Hexagonal Cr6InP4 from first principles

The starting structure is that of MgCo6P4 (P-6m2), with Co replaced by Cr, and Mg replaced by In.

VASP relaxed the atoms and the lattice in PBE, with PBE PAW potentials (P, Cr_pv, In_d), a 520 eV cutoff, Gaussian smearing of 0.1 eV and 4×4×9 k-points along the computed cell's own vectors. The spins are collinear and spin–orbit coupling is left out, so no moment has an orbital part. An atom's moment is the part within a sphere round it, so the atoms' moments needn't add up to the cell's. In a test, such moments on V to Ni lay typically 0.2 to 0.4 μB from measured ordered moments.

Computing times, on virtual CPUs of a shared Intel Xeon server
Method | k-points | Work | Runs | Total CPU time
PBE (VASP) | 4×4×9 | 1 cell of 11 atoms, relaxed | 7 | 34 h
A total includes any relaxation, mostly from another method's geometry, and further runs for band edges, spin states, other properties or references, whose cells and meshes can differ.

The PBE formation energy is against the pure elements, each relaxed by the same method, and has no fitted corrections. In a test on known compounds, such values lay typically 0.05 eV per atom from measured enthalpies, and over 0.18 in one case of ten. It doesn't show whether the crystal is stable against other compounds.

The crystal is hexagonal (P-6m2). Its 11-atom cell in JSON:
{"lattice_angstrom": [[7.1969, 0.0, 0.0], [-3.5984, 6.2327, 0.0], [0.0, 0.0, 3.1407]], "species": ["P", "P", "P", "P", "Cr", "Cr", "Cr", "Cr", "Cr", "Cr", "In"], "fractional": [[0.811, 0.189, 0.5], [0.3779, 0.189, 0.5], [0.3333, 0.6667, 0.0], [0.811, 0.6221, 0.5], [0.1955, 0.8045, 0.5], [0.1955, 0.391, 0.5], [0.5373, 0.0746, 0.0], [0.9254, 0.4627, 0.0], [0.5373, 0.4627, 0.0], [0.609, 0.8045, 0.5], [0.0, 0.0, 0.0]]}

Spin moments in μB, in the same order of atoms:
PBE: 0.00 0.00 −0.04 0.00 1.02 1.02 −0.40 −0.40 −0.40 1.02 −0.04

Net spin moment of the 11-atom cell: PBE gives 1.85 μB
Formation energy: PBE gives −0.314 eV/atom
Volume: PBE gives 12.81 Å³ per atom

In PBE the state given has antiparallel spins that don't cancel, and no gap or one of under 0.1 eV. Its spins started with sizes of 3 μB on Cr. The crystal was relaxed from a start with parallel spins. No other order was tried, so the true one is left open. The relaxation kept the symmetry of the atoms and their starting spins. Any distortions of under 0.02 Å were then averaged out.